Relaxed structures: Mo3VS2Se6

In Mo3VS2Se6, a fraction x of the S atoms was replaced by Te. Every composition used one cell of 12 atoms with 2 of these sites, and the atoms and the lattice relaxed.

Mo3VS2Se6 (Pm), relaxed in LDA (SIESTA):
{"group": "Pm", "cell": {"a": 5.612, "b": 3.234, "c": 12.352, "beta": 90.01}, "sites": [["Mo", "1a", 0.3318, 0, 0.7466], ["Mo", "1a", 0.6658, 0, 0.2588], ["Mo", "1b", 0.1658, 0.5, 0.2588], ["S", "1a", 0.3329, 0, 0.3807], ["S", "1b", 0.8323, 0.5, 0.3805], ["Se", "1a", 0.3328, 0, 0.1203], ["Se", "1a", 0.6738, 0, 0.878], ["Se", "1a", 0.6738, 0, 0.6157], ["Se", "1b", 0.1611, 0.5, 0.6118], ["Se", "1b", 0.1612, 0.5, 0.8817], ["Se", "1b", 0.8323, 0.5, 0.1204], ["V", "1b", 0.8364, 0.5, 0.7467]]}

Mo3VTeSSe6 (Pm), relaxed in rev-vdW-DF2 (VASP):
{"group": "Pm", "cell": {"a": 5.74, "b": 3.319, "c": 13.011, "beta": 90.56}, "sites": [["Mo", "1a", 0.3357, 0, 0.2461], ["Mo", "1a", 0.654, 0, 0.7547], ["Mo", "1b", 0.1685, 0.5, 0.7545], ["S", "1a", 0.3253, 0, 0.6388], ["Se", "1a", 0.3297, 0, 0.8859], ["Se", "1a", 0.6756, 0, 0.123], ["Se", "1a", 0.68, 0, 0.369], ["Se", "1b", 0.1631, 0.5, 0.1197], ["Se", "1b", 0.1703, 0.5, 0.3735], ["Se", "1b", 0.8316, 0.5, 0.8801], ["Te", "1b", 0.8253, 0.5, 0.6082], ["V", "1b", 0.841, 0.5, 0.2465]]}

Mo3VTeSSe6 (Pm), relaxed in LDA (SIESTA):
{"group": "Pm", "cell": {"a": 5.683, "b": 3.288, "c": 12.709, "beta": 90.52}, "sites": [["Mo", "1a", 0.3344, 0, 0.2455], ["Mo", "1a", 0.6546, 0, 0.755], ["Mo", "1b", 0.1694, 0.5, 0.7548], ["S", "1a", 0.3261, 0, 0.6376], ["Se", "1a", 0.3306, 0, 0.8898], ["Se", "1a", 0.6752, 0, 0.1198], ["Se", "1a", 0.6791, 0, 0.371], ["Se", "1b", 0.1622, 0.5, 0.116], ["Se", "1b", 0.1692, 0.5, 0.3761], ["Se", "1b", 0.8318, 0.5, 0.8836], ["Te", "1b", 0.8265, 0.5, 0.6049], ["V", "1b", 0.841, 0.5, 0.246]]}

Mo3VTe2Se6 (Pm), relaxed in rev-vdW-DF2 (VASP):
{"group": "Pm", "cell": {"a": 5.849, "b": 3.371, "c": 12.982, "beta": 90.03}, "sites": [["Mo", "1a", 0.3344, 0, 0.7544], ["Mo", "1a", 0.6657, 0, 0.2387], ["Mo", "1b", 0.1659, 0.5, 0.2387], ["Se", "1a", 0.3326, 0, 0.1132], ["Se", "1a", 0.6734, 0, 0.6319], ["Se", "1a", 0.6736, 0, 0.8769], ["Se", "1b", 0.1616, 0.5, 0.63], ["Se", "1b", 0.162, 0.5, 0.8789], ["Se", "1b", 0.8323, 0.5, 0.1134], ["Te", "1a", 0.3329, 0, 0.3849], ["Te", "1b", 0.8326, 0.5, 0.3848], ["V", "1b", 0.8332, 0.5, 0.7543]]}

Mo3VTe2Se6 (Pm), relaxed in LDA (SIESTA):
{"group": "Pm", "cell": {"a": 5.798, "b": 3.342, "c": 12.66, "beta": 90.02}, "sites": [["Mo", "1a", 0.3338, 0, 0.7542], ["Mo", "1a", 0.6659, 0, 0.2386], ["Mo", "1b", 0.1662, 0.5, 0.2387], ["Se", "1a", 0.3328, 0, 0.1098], ["Se", "1a", 0.6733, 0, 0.6292], ["Se", "1a", 0.6735, 0, 0.8795], ["Se", "1b", 0.161, 0.5, 0.6268], ["Se", "1b", 0.1614, 0.5, 0.8819], ["Se", "1b", 0.8325, 0.5, 0.1101], ["Te", "1a", 0.3332, 0, 0.3887], ["Te", "1b", 0.8327, 0.5, 0.3884], ["V", "1b", 0.8336, 0.5, 0.754]]}
